Relaxed structures: Ba2ThS6

Films of Ba2ThS6 with (100) faces were cut to different thicknesses. Each has the bulk's composition, and bare surfaces. The in-plane lattice was held at the bulk's, and all atoms relaxed.

Ba2ThS6 (P42/nmc), relaxed in HSE06:
{"group": "P4_2/nmc", "origin": 2, "cell": {"a": 5.508, "c": 16.137}, "sites": [["Ba", "4c", 0.25, 0.75, 0.6127], ["S", "4d", 0.25, 0.25, 0.2772], ["S", "8g", 0.0612, 0.75, 0.4168], ["Th", "2a", 0.25, 0.75, 0.25]]}

Ba2ThS6 (P42/nmc), relaxed in PBEsol:
{"group": "P4_2/nmc", "origin": 2, "cell": {"a": 5.455, "c": 15.795}, "sites": [["Ba", "4c", 0.25, 0.75, 0.6139], ["S", "4d", 0.25, 0.25, 0.2761], ["S", "8g", 0.0582, 0.75, 0.4185], ["Th", "2a", 0.25, 0.75, 0.25]]}

Ba2ThS6 (P42/nmc), relaxed in r2SCAN:
{"group": "P4_2/nmc", "origin": 2, "cell": {"a": 5.523, "c": 16.154}, "sites": [["Ba", "4c", 0.25, 0.75, 0.6125], ["S", "4d", 0.25, 0.25, 0.2767], ["S", "8g", 0.0609, 0.75, 0.4176], ["Th", "2a", 0.25, 0.75, 0.25]]}

The (100) surface of Ba2ThS6 (P42/nmc), 5.5 Å film, relaxed in HSE06:
18
Lattice="5.5082 0 0 0 16.1382 0 0 0 17.82" pbc="T T F"
S 2.754 2.564 6.757
S 0 8.721 7.266
S 1.708 13.479 7.278
S 3.8 13.479 7.278
Ba 2.754 5.659 7.623
Ba 2.754 10.407 7.762
Th 2.754 16.019 7.952
S 0 0.26 8.144
S 2.754 2.685 8.837
S 0 5.384 8.983
S 2.754 7.809 9.676
Th 0 8.189 9.868
Ba 0 13.801 10.058
Ba 0 2.41 10.197
S 1.046 10.728 10.542
S 4.462 10.728 10.542
S 2.754 15.487 10.554
S 0 5.505 11.063

The (100) surface of Ba2ThS6 (P42/nmc), 5.5 Å film, relaxed in PBEsol:
18
Lattice="5.4549 0 0 0 15.7952 0 0 0 17.82" pbc="T T F"
S 2.727 2.601 6.713
S 0 8.419 7.341
S 1.676 13.161 7.294
S 3.779 13.161 7.294
Ba 2.727 5.626 7.643
Ba 2.727 10.147 7.811
Th 2.727 15.72 7.855
S 0 0.262 8.014
S 2.727 2.651 8.797
S 0 5.246 9.023
S 2.727 7.635 9.806
Th 0 7.972 9.965
Ba 0 13.546 10.009
Ba 0 2.272 10.177
S 1.052 10.532 10.526
S 4.403 10.532 10.526
S 2.727 15.274 10.479
S 0 5.297 11.107

The (100) surface of Ba2ThS6 (P42/nmc), 5.5 Å film, relaxed in r2SCAN:
18
Lattice="5.5235 0 0 0 16.1524 0 0 0 17.82" pbc="T T F"
S 2.762 2.603 6.739
S 0 8.682 7.279
S 1.711 13.478 7.282
S 3.812 13.478 7.282
Ba 2.762 5.697 7.612
Ba 2.762 10.407 7.765
Th 2.762 16.05 7.918
S 0 0.266 8.095
S 2.762 2.695 8.826
S 0 5.381 8.994
S 2.762 7.81 9.725
Th 0 8.178 9.902
Ba 0 13.821 10.055
Ba 0 2.379 10.208
S 1.051 10.751 10.538
S 4.473 10.751 10.538
S 2.762 15.546 10.541
S 0 5.473 11.081

The (100) surface of Ba2ThS6 (P42/nmc), 8.2 Å film, relaxed in HSE06:
27
Lattice="5.5082 0 0 0 16.1382 0 0 0 20.5475" pbc="T T F"
S 2.754 2.65 6.563
S 1.706 13.487 7.2
S 3.802 13.487 7.2
S 0 8.541 7.5
Ba 2.754 10.437 7.619
Th 2.754 16.075 7.637
Ba 2.754 5.7 7.8
S 0 0.254 7.954
S 2.754 2.681 8.649
S 0 5.429 9.238
Ba 0 2.235 10.274
S 2.754 7.622 10.274
Th 0 8.165 10.274
S 1.038 10.871 10.274
S 4.47 10.871 10.274
Ba 0 14.024 10.274
S 2.754 15.509 10.274
S 0 5.429 11.31
S 2.754 2.681 11.898
S 0 0.254 12.593
Ba 2.754 5.7 12.748
Ba 2.754 10.437 12.928
Th 2.754 16.075 12.91
S 0 8.541 13.047
S 1.706 13.487 13.348
S 3.802 13.487 13.348
S 2.754 2.65 13.984

The (100) surface of Ba2ThS6 (P42/nmc), 8.2 Å film, relaxed in PBEsol:
27
Lattice="5.4549 0 0 0 15.7952 0 0 0 20.5475" pbc="T T F"
S 2.727 2.667 6.615
S 1.673 13.164 7.302
S 3.782 13.164 7.302
S 0 8.296 7.5
Th 2.727 15.751 7.646
Ba 2.727 10.162 7.66
Ba 2.727 5.63 7.802
S 0 0.251 7.93
S 2.727 2.65 8.705
S 0 5.296 9.231
Ba 0 2.168 10.274
S 2.727 7.506 10.274
Th 0 7.971 10.274
S 1.043 10.642 10.274
S 4.412 10.642 10.274
Ba 0 13.729 10.274
S 2.727 15.238 10.274
S 0 5.296 11.317
S 2.727 2.65 11.843
S 0 0.251 12.617
Ba 2.727 5.63 12.746
Ba 2.727 10.162 12.888
Th 2.727 15.751 12.902
S 0 8.296 13.047
S 1.673 13.164 13.246
S 3.782 13.164 13.246
S 2.727 2.667 13.932

The (100) surface of Ba2ThS6 (P42/nmc), 8.2 Å film, relaxed in r2SCAN:
27
Lattice="5.5235 0 0 0 16.1524 0 0 0 20.5475" pbc="T T F"
S 2.762 2.684 6.558
S 1.708 13.483 7.221
S 3.815 13.483 7.221
S 0 8.518 7.485
Ba 2.762 10.43 7.615
Th 2.762 16.097 7.626
Ba 2.762 5.724 7.778
S 0 0.263 7.926
S 2.762 2.693 8.65
S 0 5.422 9.232
Ba 0 2.24 10.274
S 2.762 7.651 10.274
Th 0 8.163 10.274
S 1.043 10.883 10.274
S 4.481 10.883 10.274
Ba 0 14.027 10.274
S 2.762 15.542 10.274
S 0 5.422 11.315
S 2.762 2.693 11.897
S 0 0.263 12.622
Ba 2.762 5.724 12.77
Ba 2.762 10.43 12.932
Th 2.762 16.097 12.922
S 0 8.518 13.063
S 1.708 13.483 13.326
S 3.815 13.483 13.326
S 2.762 2.684 13.989

The (100) surface of Ba2ThS6 (P42/nmc), 10.9 Å film, relaxed in HSE06:
36
Lattice="5.5082 0 0 0 16.1382 0 0 0 23.275" pbc="T T F"
S 2.754 2.669 6.705
S 1.707 13.554 7.234
S 3.801 13.554 7.234
S 0 8.608 7.321
Ba 2.754 10.452 7.594
Ba 2.754 5.704 7.699
Th 2.754 16.131 7.785
S 0 0.312 8.072
S 2.754 2.726 8.792
S 0 5.43 9.058
Th 0 8.164 10.025
S 2.754 7.675 10.072
Ba 0 13.947 10.128
S 1.041 10.832 10.245
S 4.467 10.832 10.245
Ba 0 2.204 10.446
S 2.754 15.616 10.423
S 0 5.425 11.131
S 2.754 2.644 12.144
Ba 2.754 5.866 12.829
S 0 8.592 12.852
S 1.713 13.375 13.03
S 3.795 13.375 13.03
Ba 2.754 10.26 13.147
S 0 0.394 13.203
Th 2.754 16.044 13.25
S 2.754 2.639 14.217
S 0 5.343 14.483
S 2.754 7.757 15.203
Th 0 8.076 15.49
Ba 0 2.366 15.576
Ba 0 13.755 15.681
S 1.047 10.653 16.041
S 4.461 10.653 16.041
S 2.754 15.599 15.954
S 0 5.401 16.57

The (100) surface of Ba2ThS6 (P42/nmc), 10.9 Å film, relaxed in PBEsol:
36
Lattice="5.4549 0 0 0 15.7952 0 0 0 23.275" pbc="T T F"
S 2.727 2.687 6.739
S 1.674 13.222 7.304
S 3.781 13.222 7.304
S 0 8.342 7.38
Ba 2.727 5.651 7.747
Ba 2.727 10.188 7.667
Th 2.727 0.006 7.762
S 0 0.307 8.031
S 2.727 2.685 8.83
S 0 5.276 9.132
S 2.727 7.538 10.147
Th 0 7.97 10.097
Ba 0 13.671 10.145
S 1.046 10.614 10.285
S 4.409 10.614 10.285
Ba 0 2.147 10.427
S 2.727 15.312 10.392
S 0 5.287 11.216
S 2.727 2.611 12.059
Ba 2.727 5.751 12.848
S 0 8.381 12.883
S 1.681 13.079 12.99
S 3.774 13.079 12.99
S 0 0.36 13.128
Ba 2.727 10.022 13.13
Th 2.727 15.723 13.178
S 2.727 2.621 14.143
S 0 5.213 14.445
S 2.727 7.591 15.244
Ba 0 2.246 15.528
Th 0 7.892 15.513
Ba 0 13.504 15.608
S 2.727 15.351 15.895
S 1.053 10.471 15.971
S 4.402 10.471 15.971
S 0 5.21 16.536

The (100) surface of Ba2ThS6 (P42/nmc), 10.9 Å film, relaxed in r2SCAN:
36
Lattice="5.5235 0 0 0 16.1524 0 0 0 23.275" pbc="T T F"
S 2.762 2.706 6.691
S 1.71 13.553 7.235
S 3.814 13.553 7.235
S 0 8.583 7.317
Ba 2.762 10.458 7.587
Ba 2.762 5.742 7.682
Th 2.762 0.004 7.757
S 0 0.322 8.035
S 2.762 2.741 8.785
S 0 5.424 9.064
Th 0 8.165 10.041
S 2.762 7.696 10.094
Ba 0 13.963 10.134
S 1.045 10.852 10.244
S 4.478 10.852 10.244
Ba 0 2.216 10.432
S 2.762 15.641 10.406
S 0 5.414 11.145
S 2.762 2.662 12.13
Ba 2.762 5.86 12.843
S 0 8.587 12.869
S 1.716 13.377 13.031
S 3.807 13.377 13.031
Ba 2.762 10.265 13.141
S 0 0.381 13.181
Th 2.762 16.063 13.234
S 2.762 2.652 14.211
S 0 5.336 14.49
S 2.762 7.754 15.24
Th 0 8.072 15.518
Ba 0 2.334 15.593
Ba 0 13.77 15.688
S 1.052 10.676 16.04
S 4.472 10.676 16.04
S 2.762 15.645 15.958
S 0 5.37 16.584
